Relaxed structures: Lu2Ti2O7

In Lu2Ti2O7, every Ti atom was replaced by Si or Zr. Each began in the structure of Lu2Ti2O7, and the atoms and the lattice relaxed within its symmetry.

Lu2Ti2O7 (Fd-3m), relaxed in PBE (SIESTA):
{"group": "Fd-3m", "origin": 2, "cell": {"a": 10.097}, "sites": [["Lu", "16d", 0, 0, 0.5], ["O", "8b", 0.125, 0.125, 0.625], ["O", "48f", 0.0818, 0.375, 0.375], ["Ti", "16c", 0, 0, 0]]}

Lu2Zr2O7 (Fd-3m), relaxed in PBE (SIESTA):
{"group": "Fd-3m", "origin": 2, "cell": {"a": 10.491}, "sites": [["Lu", "16d", 0, 0, 0.5], ["O", "8b", 0.125, 0.125, 0.625], ["O", "48f", 0.0923, 0.375, 0.375], ["Zr", "16c", 0, 0, 0]]}

Lu2Si2O7 (Fd-3m), held on the lattice of Lu2Ti2O7, relaxed in PBEsol (VASP):
{"group": "Fd-3m", "origin": 2, "cell": {"a": 9.978}, "sites": [["Lu", "16d", 0, 0, 0.5], ["O", "8b", 0.125, 0.125, 0.625], ["O", "48f", 0.0713, 0.375, 0.375], ["Si", "16c", 0, 0, 0]]}
